Relaxed structures from a DFT study of In on Ge's site in GeSe2 (I-42d)

They can include metastable forms and reference structures, such as a clean host or a free molecule. Learned potentials proposed many of the starting structures, and made any amorphous part.

A periodic cell (Ge15InSe32, charge -1), relaxed in r2SCAN+rVV10:
48
Lattice="-11.5864 0 0 0 -11.5864 0 -5.7932 -5.7932 9.6418" pbc="T T T"
Ge -5.794 -11.588 0.012
Se -4.361 -10.148 1.238
Se -7.226 -7.256 1.188
Se -1.397 -7.255 1.22
Se -10.195 -4.332 1.211
Se -4.357 -4.333 1.185
Se -7.23 -1.46 1.216
Se -9.983 -9.986 1.258
Se -1.596 -1.565 1.251
Ge -11.476 -8.657 2.42
Ge -5.786 -8.677 2.43
Ge -11.703 -2.921 2.406
Ge -5.803 -2.916 2.427
Se -10.18 -13.055 3.522
Se -12.989 -10.118 3.547
Se -4.306 -7.237 3.589
Se -7.276 -4.349 3.603
Se -4.4 -13.091 3.712
Se -7.198 -10.089 3.707
Se -10.133 -7.179 3.713
Se -13.042 -4.398 3.7
Ge -14.436 -8.701 4.766
Ge -8.74 -2.88 4.765
Ge -8.683 -8.643 4.871
Ge -14.5 -2.951 4.871
Se -7.293 -12.976 5.92
Se -4.3 -10.179 5.932
Se -12.976 -7.252 5.926
Se -10.192 -4.333 5.939
Se -13.037 -13.07 6.037
Se -10.146 -10.103 6.045
Se -7.264 -7.204 6.1
Se -4.319 -4.403 6.106
Ge -14.476 -11.595 7.205
Ge -8.709 -11.584 7.21
Ge -14.441 -5.908 7.229
Ge -8.716 -5.679 7.22
Se -13.034 -15.981 8.417
Se -7.371 -15.764 8.355
Se -15.929 -13.021 8.418
Se -13.049 -10.15 8.435
Se -7.246 -10.158 8.409
Se -15.77 -7.388 8.413
Se -10.117 -7.183 8.427
Se -10.118 -13.033 8.457
In -5.79 -17.36 9.632
Ge -11.587 -11.586 9.632
Ge -5.799 -11.589 9.628

A periodic cell (Ge15InSe32, charge +1), relaxed in r2SCAN+rVV10:
48
Lattice="-11.5864 0 0 0 -11.5864 0 -5.7932 -5.7932 9.6418" pbc="T T T"
Ge -5.782 -11.586 0.106
Ge -11.594 -5.787 0.09
Ge -5.797 -5.795 0.108
Se -10.703 -10.771 1.199
Se -1.467 -7.3 1.233
Se -10.136 -4.29 1.238
Se -0.915 -0.827 1.174
Se -4.337 -10.154 1.314
Se -7.227 -7.266 1.295
Se -4.361 -4.334 1.294
Se -7.243 -1.435 1.292
Ge -11.73 -8.885 2.406
Ge -11.471 -2.689 2.388
Ge -5.79 -8.72 2.504
Ge -5.799 -2.871 2.493
Se -10.064 -7.502 3.356
Se -13.107 -4.086 3.37
Se -10.046 -12.947 3.709
Se -4.402 -12.944 3.682
Se -13.116 -10.225 3.746
Se -7.186 -10.227 3.701
Se -4.355 -7.282 3.723
Se -7.216 -4.308 3.729
Ge -14.458 -14.335 4.798
Ge -8.714 -8.822 4.805
Ge -8.725 -14.48 4.893
Ge -14.462 -8.697 4.926
Se -12.774 -7.248 5.787
Se -10.379 -4.344 5.784
Se -7.453 -7.115 5.957
Se -4.106 -4.487 5.952
Se -12.994 -13.057 6.12
Se -7.305 -12.989 6.08
Se -4.31 -10.199 6.106
Se -10.18 -10.12 6.112
Ge -14.1 -5.849 7.114
Ge -9.024 -5.732 7.119
Ge -14.462 -11.621 7.325
Ge -8.723 -11.555 7.32
Se -15.49 -7.369 8.247
In -5.739 -5.703 8.163
Se -7.686 -15.769 8.281
Se -12.97 -15.914 8.517
Se -15.941 -13.039 8.537
Se -10.141 -13.012 8.522
Se -13.029 -10.166 8.517
Se -7.241 -10.129 8.529
Se -10.169 -7.249 8.521

A periodic cell (Ge15InSe32, atomic moments summing to 0.7 μB), relaxed in r2SCAN+rVV10:
48
Lattice="-11.5864 0 0 0 -11.5864 0 -5.7932 -5.7932 9.6418" pbc="T T T"
Ge -5.799 -11.585 0.024
In -0.027 -11.576 0.014
Se -7.228 -7.278 1.16
Se -1.422 -7.262 1.199
Se -10.196 -4.342 1.217
Se -4.363 -4.34 1.189
Se -1.625 -1.649 1.212
Se -7.242 -1.453 1.223
Se -4.352 -10.16 1.256
Se -10.004 -10.015 1.286
Ge -11.504 -8.653 2.419
Ge -5.779 -8.666 2.431
Ge -11.703 -2.953 2.431
Ge -5.807 -2.905 2.422
Se -10.197 -13.056 3.525
Se -4.318 -13.081 3.639
Se -12.988 -10.118 3.57
Se -4.297 -7.223 3.588
Se -7.254 -4.34 3.626
Se -7.194 -10.072 3.711
Se -10.134 -7.165 3.676
Se -13.045 -4.43 3.72
Ge -2.872 -8.702 4.78
Ge -8.748 -2.878 4.77
Ge -8.692 -8.624 4.863
Ge -14.495 -2.965 4.883
Se -7.29 -12.983 5.928
Se -4.322 -10.194 5.944
Se -10.202 -4.353 5.925
Se -13.039 -13.072 6.041
Se -10.15 -10.104 6.019
Se -12.993 -7.277 5.962
Se -7.27 -7.19 6.097
Se -4.338 -4.408 6.102
Ge -14.482 -11.605 7.221
Ge -8.7 -11.556 7.203
Ge -14.462 -5.904 7.247
Ge -8.731 -5.686 7.232
Se -13.033 -15.977 8.411
Se -7.381 -15.759 8.371
Se -15.934 -13.041 8.425
Se -10.096 -13.017 8.45
Se -13.054 -10.145 8.43
Se -7.201 -10.134 8.377
Se -15.8 -7.398 8.414
Se -10.126 -7.19 8.439
Ge -11.593 -11.585 9.625
Ge -5.798 -11.595 9.628

A periodic cell (Ge15InSe32, charge +1), relaxed in r2SCAN+rVV10:
48
Lattice="-11.5864 0 0 0 -11.5864 0 -5.7932 -5.7932 9.6418" pbc="T T T"
Ge -0.017 -5.838 0.011
In -0.19 -11.556 0.126
Se -4.396 -10.056 1.132
Se -4.349 -4.432 1.095
Se -7.312 -7.239 1.173
Se -1.466 -7.23 1.24
Se -10.215 -4.301 1.208
Se -7.184 -1.377 1.241
Se -10.118 -10.106 1.394
Se -1.89 -1.962 1.407
Ge -5.675 -2.858 2.237
Ge -5.865 -8.67 2.38
Ge -11.565 -8.633 2.47
Ge -11.676 -3.155 2.641
Se -3.622 -13.092 3.169
Se -10.255 -13.093 3.579
Se -13.017 -10.117 3.623
Se -7.277 -10.075 3.645
Se -4.386 -7.279 3.601
Se -7.039 -4.166 3.649
Se -10.187 -7.162 3.707
Se -12.98 -4.657 3.904
Ge -8.661 -14.393 4.801
Ge -3.015 -8.794 4.79
Ge -8.703 -8.607 4.844
Ge -14.302 -3.07 4.992
Se -4.428 -10.419 5.828
Se -10.121 -4.292 5.91
Se -7.242 -12.931 5.985
Se -10.149 -10.069 6.042
Se -7.247 -7.165 6.028
Se -12.967 -13.081 6.128
Se -13.198 -7.391 6.079
Se -4.403 -4.324 6.064
Ge -14.53 -11.65 7.219
Ge -8.69 -11.488 7.228
Ge -8.728 -5.716 7.181
Ge -14.647 -5.931 7.288
Se -13.178 -16.002 8.396
Se -7.477 -15.797 8.433
Se -10.087 -12.987 8.42
Se -13.116 -10.164 8.412
Se -7.137 -10.105 8.401
Se -10.206 -7.181 8.353
Se -15.942 -13.082 8.48
Se -16.019 -7.405 8.483
Ge -11.61 -17.311 9.571
Ge -11.664 -11.628 9.584

A periodic cell (Ge15InSe32, charge +1, atomic moments summing to 1.3 μB), relaxed in r2SCAN+rVV10:
48
Lattice="-11.5864 0 0 0 -11.5864 0 -5.7932 -5.7932 9.6418" pbc="T T T"
Ge -5.817 -0.027 0.01
In -11.608 -11.611 0.086
Se -7.261 -7.293 1.116
Se -4.369 -10.19 1.239
Se -1.437 -7.287 1.191
Se -10.2 -4.37 1.242
Se -4.388 -4.362 1.17
Se -7.268 -1.447 1.242
Se -10.017 -9.979 1.306
Se -1.635 -1.68 1.276
Ge -5.808 -8.68 2.377
Ge -5.828 -2.926 2.403
Ge -11.529 -8.636 2.474
Ge -11.695 -2.998 2.481
Se -10.228 -13.066 3.583
Se -4.304 -13.117 3.609
Se -12.999 -10.145 3.582
Se -7.269 -10.08 3.635
Se -4.353 -7.256 3.581
Se -7.262 -4.343 3.635
Se -10.147 -7.143 3.707
Se -13.065 -4.479 3.74
Ge -8.74 -14.469 4.799
Ge -2.91 -8.728 4.767
Ge -8.693 -8.609 4.867
Ge -14.525 -3.007 4.901
Se -4.37 -10.205 5.927
Se -13.076 -13.096 6.044
Se -7.268 -13.008 5.958
Se -10.136 -10.113 6.008
Se -13.047 -7.311 5.981
Se -10.202 -4.339 5.979
Se -7.248 -7.195 6.101
Se -4.4 -4.439 6.1
Ge -14.518 -11.611 7.202
Ge -8.692 -11.56 7.202
Ge -8.736 -5.724 7.244
Ge -14.502 -5.912 7.251
Se -13.05 -15.999 8.403
Se -7.381 -15.803 8.418
Se -15.958 -13.047 8.419
Se -10.114 -13.02 8.412
Se -13.072 -10.161 8.402
Se -7.208 -10.134 8.395
Se -15.828 -7.412 8.436
Se -10.145 -7.232 8.435
Ge -11.618 -11.601 9.597
Ge -5.809 -11.6 9.638

A periodic cell (Ge31InSe64, charge -1), relaxed in r2SCAN+rVV10:
96
Lattice="0 -11.5864 -9.6418 -11.5864 0 -9.6418 11.5864 0 -9.6418" pbc="T T T"
Se -1.411 -10.099 -25.334
Ge -2.872 -8.697 -24.118
Se -4.324 -10.129 -22.904
Se 1.478 -10.125 -22.904
Se -1.454 -7.238 -22.901
Ge 2.899 -11.581 -21.696
Se -7.224 -10.179 -20.523
Se -1.447 -10.15 -20.492
Se 4.331 -10.147 -20.468
Se -4.351 -7.228 -20.501
Se 1.45 -7.22 -20.495
Se -1.451 -4.356 -20.491
Ge -5.792 -11.58 -19.276
Ge 0.001 -11.585 -19.282
Ge 0.001 -5.789 -19.28
Ge 5.794 -5.79 -19.275
Se -4.359 -10.128 -18.07
Se 1.437 -10.137 -18.074
Se 7.23 -10.135 -18.07
Se -7.241 -7.25 -18.115
Se -1.438 -7.252 -18.092
Se 4.356 -7.233 -18.064
Se -4.346 -4.327 -18.119
Se -10.013 -9.997 -18
Se 1.404 -4.357 -18.038
Se -1.571 -1.577 -17.997
Ge -5.795 -8.665 -16.88
Ge -0.002 -8.687 -16.869
Ge 5.792 -8.691 -16.865
Ge -5.792 -2.915 -16.881
Ge 5.796 -2.891 -16.864
Ge -11.495 -8.649 -16.849
Ge -0.09 -2.93 -16.85
Se -1.456 -10.108 -15.659
Se 4.346 -10.13 -15.664
Se 1.454 -7.262 -15.657
Se 7.239 -7.257 -15.655
Se -4.334 -7.212 -15.716
Se -7.255 -4.368 -15.719
Se 4.346 -4.325 -15.658
Se 1.41 -1.481 -15.689
Se -7.22 -10.083 -15.636
Se -1.428 -4.402 -15.55
Se -4.367 -1.498 -15.636
Se -10.161 -7.177 -15.544
Ge -2.936 -8.673 -14.48
Ge -8.649 -2.906 -14.479
Ge 2.875 -2.883 -14.477
Ge 2.888 -8.713 -14.444
Ge -8.674 -8.643 -14.439
Ge -2.911 -2.937 -14.44
Se -4.403 -10.154 -13.372
Se -7.181 -1.423 -13.374
Se -1.495 -7.218 -13.287
Se 4.328 -7.236 -13.268
Se -10.09 -4.359 -13.282
Se 1.456 -4.34 -13.259
Se 7.261 -4.341 -13.264
Se -1.477 -1.452 -13.266
Se 4.326 -1.448 -13.266
Se 1.484 -10.171 -13.225
Se -7.215 -7.246 -13.201
Se -4.371 -4.331 -13.199
Ge -2.934 -11.493 -12.069
Ge 2.893 -5.79 -12.058
Ge 8.694 -5.793 -12.056
Ge -8.65 -0.087 -12.069
Ge -2.899 -0.001 -12.053
Ge -8.67 -5.784 -12.037
Ge -2.916 -5.796 -12.04
Se -1.591 -10.011 -10.913
Se 1.447 -7.226 -10.855
Se -1.452 -4.36 -10.851
Se 4.346 -4.353 -10.856
Se -9.997 -1.569 -10.918
Se 1.445 -1.434 -10.854
Se 7.224 -1.401 -10.885
Se -4.33 -7.242 -10.805
Se -7.259 -4.338 -10.8
Se -4.332 -1.434 -10.825
In 0.003 -11.582 -9.64
Ge 0 -5.79 -9.64
Ge 5.793 -5.79 -9.649
Ge 5.795 0 -9.637
Se 1.44 -4.326 -8.454
Se -1.403 -7.22 -8.394
Se -4.354 -4.346 -8.425
Se -7.228 -1.44 -8.421
Se -1.435 -1.442 -8.428
Se 4.36 -1.447 -8.426
Ge 0.004 -2.895 -7.226
Se -1.454 -4.318 -6.016
Se -4.347 -1.452 -6.018
Se 1.455 -1.472 -6.015
Ge -2.885 -2.867 -4.799
Se -1.482 -1.405 -3.587

A periodic cell (Ge31InSe64, atomic moments summing to 0.7 μB), relaxed in r2SCAN+rVV10:
96
Lattice="0 -11.5864 -9.6418 -11.5864 0 -9.6418 11.5864 0 -9.6418" pbc="T T T"
Se -1.405 -10.105 -25.323
Ge -2.885 -8.703 -24.117
Se -4.33 -10.146 -22.912
Se 1.461 -10.126 -22.907
Se -1.463 -7.242 -22.907
Ge 2.89 -11.581 -21.7
Ge 2.907 -5.788 -21.669
Se -7.232 -10.18 -20.512
Se -1.454 -10.154 -20.49
Se 4.325 -10.149 -20.471
Se -4.353 -7.233 -20.509
Se 1.449 -7.238 -20.494
Se -1.442 -4.361 -20.505
Ge -5.79 -11.585 -19.274
Ge -0.007 -5.807 -19.288
Ge 5.786 -5.798 -19.254
Se 7.222 -10.156 -18.052
Se -4.353 -10.131 -18.075
Se 1.431 -10.139 -18.073
Se -7.243 -7.251 -18.122
Se -1.442 -7.259 -18.09
Se 4.342 -7.246 -18.057
Se -4.357 -4.329 -18.128
Se -10.023 -9.985 -18.01
Se 1.397 -4.366 -18.047
Se -1.581 -1.594 -18
Ge -5.799 -8.672 -16.894
Ge -0.01 -8.697 -16.864
Ge 5.787 -8.692 -16.857
Ge 5.787 -2.903 -16.856
Ge -11.515 -8.636 -16.836
Ge -0.086 -2.95 -16.841
Se -7.245 -10.086 -15.651
Se -1.467 -10.125 -15.658
Se 4.339 -10.134 -15.658
Se 7.234 -7.255 -15.652
Se -4.357 -7.218 -15.701
Se -7.247 -4.369 -15.707
Se 4.339 -4.341 -15.654
Se 1.387 -1.484 -15.674
Se 1.434 -7.27 -15.639
Se -1.443 -4.424 -15.554
Se -4.362 -1.499 -15.639
Se -10.159 -7.164 -15.547
Ge -2.948 -8.688 -14.486
Ge -8.648 -2.902 -14.482
Ge 2.872 -2.892 -14.478
Ge 2.885 -8.715 -14.438
Ge -8.688 -8.643 -14.432
Ge -2.912 -2.946 -14.434
Se -4.429 -10.15 -13.365
Se -7.169 -1.435 -13.365
Se -1.5 -7.244 -13.268
Se 4.33 -7.244 -13.265
Se -10.099 -4.345 -13.27
Se 1.45 -4.345 -13.259
Se 7.247 -4.343 -13.267
Se -1.478 -1.464 -13.263
Se 4.316 -1.442 -13.281
Se 1.476 -10.196 -13.237
Se -7.223 -7.231 -13.214
Se -4.373 -4.356 -13.206
Ge -2.961 -11.509 -12.076
Ge 2.891 -5.797 -12.062
Ge 8.685 -5.793 -12.064
Ge -8.639 -0.082 -12.075
Ge -2.901 -0.008 -12.052
Ge -2.92 -5.803 -12.022
Se -1.622 -10.01 -10.894
Se 1.422 -7.23 -10.87
Se 4.335 -4.352 -10.862
Se -9.98 -1.582 -10.899
Se 1.446 -1.436 -10.854
Se 7.215 -1.41 -10.876
Se -4.342 -7.248 -10.792
Se -1.462 -4.355 -10.844
Se -7.26 -4.348 -10.79
Se -4.34 -1.44 -10.827
Ge 5.787 -5.792 -9.665
Ge -0.006 -5.787 -9.64
Ge -0.002 -0.002 -9.642
Ge 5.779 -0.002 -9.635
In 11.58 -0.005 -9.641
Se -1.415 -7.224 -8.402
Se -4.358 -4.346 -8.419
Se 1.433 -4.332 -8.45
Se 4.345 -1.453 -8.429
Se -7.232 -1.431 -8.405
Se -1.437 -1.449 -8.431
Ge 0.004 -2.893 -7.223
Ge 5.788 -2.915 -7.248
Se -1.446 -4.322 -6.005
Se -4.352 -1.459 -6.017
Se 1.455 -1.466 -6.011
Ge -2.892 -2.877 -4.801
Se -1.49 -1.389 -3.603

A periodic cell (Ge15InSe32, charge -1), relaxed in HSE06:
48
Lattice="-11.5864 0 0 0 -11.5864 0 -5.7932 -5.7932 9.6418" pbc="T T T"
Ge -5.793 -11.586 0.012
Se -7.218 -7.253 1.192
Se -1.383 -7.246 1.22
Se -10.217 -4.347 1.218
Se -4.374 -4.34 1.194
Se -7.207 -1.456 1.226
Se -4.38 -10.154 1.25
Se -10.007 -9.999 1.274
Se -1.58 -1.563 1.261
Ge -11.481 -8.651 2.42
Ge -5.789 -8.672 2.429
Ge -11.698 -2.918 2.407
Ge -5.803 -2.918 2.43
Se -10.185 -13.065 3.534
Se -12.983 -10.1 3.551
Se -4.305 -7.255 3.593
Se -7.275 -4.335 3.608
Se -4.383 -13.103 3.687
Se -7.206 -10.068 3.694
Se -10.124 -7.191 3.697
Se -13.044 -4.38 3.689
Ge -14.431 -8.701 4.77
Ge -8.745 -2.882 4.766
Ge -8.682 -8.636 4.866
Ge -14.503 -2.954 4.861
Se -7.315 -12.99 5.934
Se -4.277 -10.169 5.949
Se -12.993 -7.258 5.942
Se -10.178 -4.333 5.942
Se -13.062 -13.073 6.035
Se -10.122 -10.108 6.036
Se -7.282 -7.199 6.098
Se -4.302 -4.406 6.096
Ge -14.473 -11.593 7.212
Ge -8.707 -11.583 7.212
Ge -14.442 -5.903 7.232
Ge -8.719 -5.68 7.226
Se -7.355 -15.788 8.349
Se -13.021 -15.992 8.409
Se -15.932 -13.008 8.407
Se -10.126 -13.014 8.45
Se -13.038 -10.162 8.43
Se -7.24 -10.168 8.399
Se -15.783 -7.37 8.397
Se -10.126 -7.17 8.426
In -5.788 -17.365 9.635
Ge -11.59 -11.588 9.635
Ge -5.799 -11.59 9.62

A periodic cell (Ge15InSe32, net moment 1 μB), relaxed in HSE06:
48
Lattice="-11.5864 0 0 0 -11.5864 0 -5.7932 -5.7932 9.6418" pbc="T T T"
In -0.057 -11.556 0.025
Ge -11.563 -5.808 0.005
Se -4.382 -10.128 1.214
Se -7.215 -7.256 1.164
Se -1.392 -7.232 1.228
Se -4.364 -4.354 1.175
Se -10.163 -4.337 1.214
Se -1.604 -1.774 1.19
Se -7.194 -1.425 1.221
Se -10.051 -10.056 1.34
Ge -5.797 -8.669 2.417
Ge -11.507 -8.643 2.448
Ge -5.757 -2.873 2.385
Ge -11.648 -3.014 2.489
Se -10.197 -13.06 3.544
Se -4.144 -13.087 3.506
Se -12.989 -10.104 3.586
Se -4.319 -7.257 3.596
Se -7.182 -4.262 3.647
Se -7.221 -10.057 3.681
Se -10.143 -7.166 3.693
Se -13.012 -4.461 3.754
Ge -8.709 -14.429 4.787
Ge -2.904 -8.726 4.787
Ge -8.679 -8.605 4.849
Ge -14.444 -2.977 4.885
Se -7.274 -12.948 5.944
Se -4.323 -10.23 5.947
Se -10.152 -4.316 5.919
Se -13.03 -13.065 6.046
Se -10.106 -10.077 6.038
Se -13.05 -7.308 5.99
Se -7.269 -7.172 6.074
Se -4.324 -4.378 6.078
Ge -14.479 -11.616 7.221
Ge -8.674 -11.518 7.221
Ge -14.49 -5.896 7.242
Ge -8.719 -5.679 7.214
Se -13.057 -15.98 8.388
Se -7.4 -15.777 8.388
Se -15.925 -13.035 8.435
Se -10.069 -12.976 8.445
Se -13.054 -10.162 8.421
Se -7.146 -10.122 8.395
Se -15.857 -7.366 8.4
Se -10.139 -7.162 8.405
Ge -11.593 -17.351 9.622
Ge -11.593 -11.586 9.615

A periodic cell (Ge15InSe32, charge +1), relaxed in HSE06:
48
Lattice="-11.5864 0 0 0 -11.5864 0 -5.7932 -5.7932 9.6418" pbc="T T T"
In -0.177 -11.495 0.089
Se -4.416 -10.056 1.137
Se -4.367 -4.436 1.058
Se -7.293 -7.251 1.17
Se -1.429 -7.233 1.236
Se -10.258 -4.265 1.173
Se -7.152 -1.362 1.264
Se -1.917 -1.985 1.445
Se -10.138 -10.131 1.45
Ge -5.654 -2.866 2.216
Ge -5.857 -8.667 2.391
Ge -11.557 -8.624 2.491
Ge -11.699 -3.173 2.652
Se -3.578 -13.13 3.147
Se -10.259 -13.131 3.571
Se -13.014 -10.095 3.636
Se -7.279 -10.058 3.647
Se -4.383 -7.289 3.609
Se -10.175 -7.161 3.707
Se -6.991 -4.151 3.658
Se -12.953 -4.681 3.933
Ge -8.645 -14.405 4.779
Ge -3.014 -8.791 4.799
Ge -8.697 -8.599 4.847
Ge -14.275 -3.088 4.993
Se -4.412 -10.401 5.844
Se -10.084 -4.317 5.869
Se -7.273 -12.928 5.983
Se -10.139 -10.058 6.03
Se -12.986 -13.07 6.113
Se -13.23 -7.375 6.094
Se -7.258 -7.182 6.062
Se -4.388 -4.311 6.06
Ge -14.539 -11.651 7.217
Ge -8.702 -11.489 7.218
Ge -8.734 -5.727 7.188
Ge -14.651 -5.911 7.298
Se -10.228 -7.17 8.341
Se -13.187 -16.003 8.408
Se -7.528 -15.789 8.45
Se -10.088 -12.988 8.406
Se -13.117 -10.189 8.409
Se -7.16 -10.129 8.396
Se -15.945 -13.074 8.471
Se -16.03 -7.368 8.494
Ge -11.612 -17.303 9.569
Ge -11.665 -11.652 9.564
Ge -5.81 -11.624 9.632

A periodic cell (Ge15InSe32, charge -1), relaxed in DD-RSH-CAM:
48
Lattice="-11.5864 0 0 0 -11.5864 0 -5.7932 -5.7932 9.6418" pbc="T T T"
Ge -5.791 -11.588 0.013
Se -7.211 -7.251 1.193
Se -1.381 -7.244 1.215
Se -10.219 -4.349 1.22
Se -4.382 -4.342 1.199
Se -7.207 -1.454 1.224
Se -4.386 -10.152 1.251
Se -10.013 -10.001 1.282
Se -1.577 -1.568 1.264
Ge -5.788 -8.671 2.432
Ge -11.481 -8.646 2.419
Ge -11.699 -2.923 2.408
Ge -5.804 -2.913 2.429
Se -10.188 -13.077 3.542
Se -12.978 -10.092 3.554
Se -4.306 -7.26 3.599
Se -7.272 -4.327 3.608
Se -4.38 -13.108 3.686
Se -7.206 -10.065 3.691
Se -10.123 -7.192 3.696
Se -13.043 -4.382 3.69
Ge -14.429 -8.701 4.774
Ge -8.745 -2.884 4.771
Ge -8.681 -8.635 4.86
Ge -14.499 -2.954 4.857
Se -7.319 -12.994 5.942
Se -12.994 -7.258 5.945
Se -10.179 -4.332 5.941
Se -13.068 -13.071 6.035
Se -4.275 -10.165 5.95
Se -10.118 -10.107 6.029
Se -7.292 -7.196 6.095
Se -4.296 -4.407 6.086
Ge -14.474 -11.591 7.21
Ge -8.708 -11.58 7.21
Ge -14.44 -5.899 7.229
Ge -8.724 -5.678 7.225
Se -7.357 -15.792 8.347
Se -13.02 -15.998 8.413
Se -15.932 -13.002 8.405
Se -10.126 -13.01 8.443
Se -13.037 -10.169 8.431
Se -7.239 -10.173 8.4
Se -15.781 -7.365 8.387
Se -10.125 -7.168 8.427
In -5.789 -17.367 9.635
Ge -11.587 -11.589 9.634
Ge -5.797 -11.589 9.621

A periodic cell (Ge15InSe32, net moment 1 μB), relaxed in DD-RSH-CAM:
48
Lattice="-11.5864 0 0 0 -11.5864 0 -5.7932 -5.7932 9.6418" pbc="T T T"
In -0.056 -11.551 0.023
Ge -11.56 -5.808 0.005
Se -4.388 -10.129 1.216
Se -7.212 -7.252 1.164
Se -1.389 -7.229 1.227
Se -4.369 -4.353 1.177
Se -10.17 -4.334 1.214
Se -1.611 -1.79 1.189
Se -7.195 -1.423 1.221
Se -10.051 -10.055 1.348
Ge -5.797 -8.666 2.416
Ge -11.505 -8.638 2.447
Ge -5.755 -2.869 2.383
Ge -11.649 -3.02 2.498
Se -10.2 -13.066 3.548
Se -4.128 -13.097 3.496
Se -12.986 -10.1 3.583
Se -4.318 -7.264 3.6
Se -7.179 -4.252 3.648
Se -7.221 -10.052 3.677
Se -10.144 -7.17 3.699
Se -13.009 -4.467 3.758
Ge -8.708 -14.428 4.789
Ge -2.9 -8.729 4.788
Ge -8.677 -8.605 4.849
Ge -14.439 -2.981 4.887
Se -7.28 -12.944 5.947
Se -4.321 -10.227 5.947
Se -10.153 -4.314 5.913
Se -13.036 -13.065 6.048
Se -10.106 -10.072 6.036
Se -13.054 -7.306 5.989
Se -7.274 -7.171 6.077
Se -4.324 -4.378 6.075
Ge -14.48 -11.611 7.22
Ge -8.677 -11.513 7.22
Ge -14.49 -5.894 7.238
Ge -8.724 -5.678 7.209
Se -13.057 -15.989 8.391
Se -7.408 -15.778 8.386
Se -15.923 -13.03 8.432
Se -10.068 -12.974 8.441
Se -13.05 -10.168 8.422
Se -7.149 -10.127 8.403
Se -15.855 -7.363 8.396
Se -10.137 -7.161 8.403
Ge -11.591 -17.355 9.623
Ge -11.589 -11.588 9.614

A periodic cell (Ge15InSe32, charge +1), relaxed in DD-RSH-CAM:
48
Lattice="-11.5864 0 0 0 -11.5864 0 -5.7932 -5.7932 9.6418" pbc="T T T"
In -0.181 -11.492 0.087
Se -4.417 -10.058 1.136
Se -4.368 -4.436 1.052
Se -7.285 -7.252 1.171
Se -1.424 -7.237 1.238
Se -10.262 -4.261 1.165
Se -7.145 -1.361 1.267
Se -10.139 -10.132 1.452
Se -1.917 -1.996 1.456
Ge -5.652 -2.87 2.214
Ge -5.854 -8.67 2.393
Ge -11.553 -8.626 2.494
Ge -11.696 -3.181 2.658
Se -3.572 -13.139 3.142
Se -10.263 -13.128 3.566
Se -13.018 -10.089 3.637
Se -7.283 -10.053 3.647
Se -4.382 -7.289 3.608
Se -10.177 -7.157 3.708
Se -6.985 -4.144 3.666
Se -12.949 -4.683 3.941
Ge -8.647 -14.402 4.774
Ge -3.016 -8.789 4.801
Ge -8.7 -8.596 4.847
Ge -14.273 -3.09 4.995
Se -4.405 -10.397 5.851
Se -10.077 -4.32 5.863
Se -7.276 -12.925 5.977
Se -10.134 -10.058 6.033
Se -12.986 -13.07 6.11
Se -13.232 -7.375 6.096
Se -7.26 -7.184 6.063
Se -4.381 -4.312 6.062
Ge -14.538 -11.654 7.219
Ge -8.702 -11.492 7.218
Ge -8.734 -5.729 7.189
Ge -14.652 -5.914 7.301
Se -10.232 -7.165 8.343
Se -13.191 -16 8.403
Se -7.535 -15.785 8.446
Se -10.089 -12.988 8.406
Se -13.116 -10.19 8.404
Se -7.163 -10.131 8.395
Se -15.947 -13.071 8.473
Se -16.035 -7.368 8.492
Ge -11.617 -17.299 9.566
Ge -11.666 -11.652 9.559
Ge -5.814 -11.623 9.632
